Relaxed structures: CaCuAs

Films of CaCuAs with (110) faces were cut to different thicknesses. Each has the bulk's composition, and bare surfaces. Indices refer to the conventional cell of the ordered crystal (I41md). The in-plane lattice was held at the bulk's, and all atoms relaxed.

The (110) surface of CaCuAs (I41md), 4.3 Å film, relaxed in r2SCAN:
9
Lattice="5.8117 0 0 -2.9058 7.1509 0 0 0 15.8786" pbc="T T F"
As 2.95 5.971 6.346
Ca -0.02 6.982 6.512
Cu -0.242 1.046 6.789
As 4.359 2.584 7.939
Ca 1.453 3.817 7.939
Cu -1.453 4.896 7.939
Cu 3.148 1.046 9.09
Ca 2.926 6.982 9.367
As -0.045 5.971 9.533

The (110) surface of CaCuAs (I41md), 4.3 Å film, relaxed in PBEsol:
9
Lattice="5.7572 0 0 -2.8786 7.102 0 0 0 15.8786" pbc="T T F"
As 2.923 5.921 6.351
Ca -0.006 6.941 6.529
Cu -0.193 1.048 6.802
As 4.318 2.562 7.939
Ca 1.439 3.782 7.939
Cu -1.439 4.863 7.939
Cu 3.071 1.048 9.077
Ca 2.885 6.941 9.35
As -0.044 5.921 9.527

The (110) surface of CaCuAs (I41md), 5.8 Å film, relaxed in r2SCAN:
12
Lattice="5.8117 0 0 -2.9058 7.1509 0 0 0 17.3179" pbc="T T F"
As 3.025 5.993 6.393
Ca 0.07 7.035 6.645
Cu -0.102 1.064 6.758
As 4.259 2.448 7.841
Ca 1.477 3.658 7.87
Cu -1.464 4.807 7.924
Ca 0.024 0.083 9.447
Cu 2.895 1.231 9.394
As -0.1 6.023 9.477
Cu 1.351 4.64 10.56
Ca -1.383 3.46 10.672
As 1.572 2.417 10.925

The (110) surface of CaCuAs (I41md), 5.8 Å film, relaxed in PBEsol:
12
Lattice="5.7572 0 0 -2.8786 7.102 0 0 0 17.3179" pbc="T T F"
As 2.987 5.937 6.409
Ca 0.068 6.993 6.668
Cu -0.078 1.057 6.775
As 4.218 2.438 7.837
Ca 1.453 3.631 7.873
Cu -1.453 4.779 7.945
Ca 0.014 0.08 9.445
Cu 2.865 1.228 9.373
As -0.1 5.989 9.481
Cu 1.362 4.608 10.543
Ca -1.372 3.442 10.65
As 1.548 2.386 10.908

The (110) surface of CaCuAs (I41md), 7.2 Å film, relaxed in r2SCAN:
15
Lattice="5.8117 0 0 -2.9058 7.1509 0 0 0 18.7572" pbc="T T F"
As 3.015 6.023 6.311
Ca 0.066 7.016 6.586
Cu -0.152 1.087 6.746
As 4.213 2.459 7.88
Cu -1.529 4.815 7.878
Ca 1.429 3.651 7.985
Cu 2.906 1.17 9.379
As 0 5.919 9.379
Ca 2.906 7.109 9.379
Ca -1.429 3.651 10.773
As 1.599 2.459 10.877
Cu 1.529 4.815 10.88
Cu 0.152 1.087 12.011
Ca -0.066 7.016 12.172
As 2.797 6.023 12.446

The (110) surface of CaCuAs (I41md), 7.2 Å film, relaxed in PBEsol:
15
Lattice="5.7572 0 0 -2.8786 7.102 0 0 0 18.7572" pbc="T T F"
As 2.979 5.966 6.326
Ca 0.066 6.974 6.616
Cu -0.126 1.079 6.767
As 4.18 2.445 7.892
Cu -1.515 4.785 7.895
Ca 1.413 3.627 7.995
Cu 2.879 1.166 9.379
As 0 5.882 9.379
Ca 2.879 7.059 9.379
Ca -1.413 3.627 10.763
As 1.577 2.445 10.865
Cu 1.515 4.785 10.862
Cu 0.126 1.079 11.99
Ca -0.066 6.974 12.141
As 2.778 5.966 12.431
